Relaxed structures: CdZnSeTe

In CdZnSeTe, a fraction x of the Zn atoms was replaced by Hg. Every composition used one cell of 16 atoms with 4 of these sites, and the atoms and the lattice relaxed.

CdZnSeTe (Cm), relaxed in PBEsol (VASP):
{"group": "Cm", "cell": {"a": 7.395, "b": 4.275, "c": 14.411, "beta": 99.88}, "sites": [["Cd", "2a", 0.1239, 0.5, 0.8712], ["Cd", "2a", 0.3836, 0, 0.151], ["Se", "2a", 0.1845, 0, 0.5549], ["Se", "2a", 0.4454, 0, 0.3353], ["Te", "2a", 0.1888, 0.5, 0.066], ["Te", "2a", 0.4291, 0.5, 0.7866], ["Zn", "2a", 0.1279, 0, 0.3827], ["Zn", "2a", 0.3667, 0.5, 0.6023]]}

CdHgSeTe (Cm), relaxed in PBEsol (VASP):
{"group": "Cm", "cell": {"a": 7.738, "b": 4.474, "c": 14.8, "beta": 100.1}, "sites": [["Cd", "2a", 0.1202, 0.5, 0.8609], ["Cd", "2a", 0.375, 0, 0.1238], ["Hg", "2a", 0.1293, 0, 0.3881], ["Hg", "2a", 0.3754, 0.5, 0.6267], ["Se", "2a", 0.06, 0.5, 0.6805], ["Se", "2a", 0.3145, 0.5, 0.4436], ["Te", "2a", 0.0652, 0, 0.1946], ["Te", "2a", 0.3104, 0, 0.9318]]}
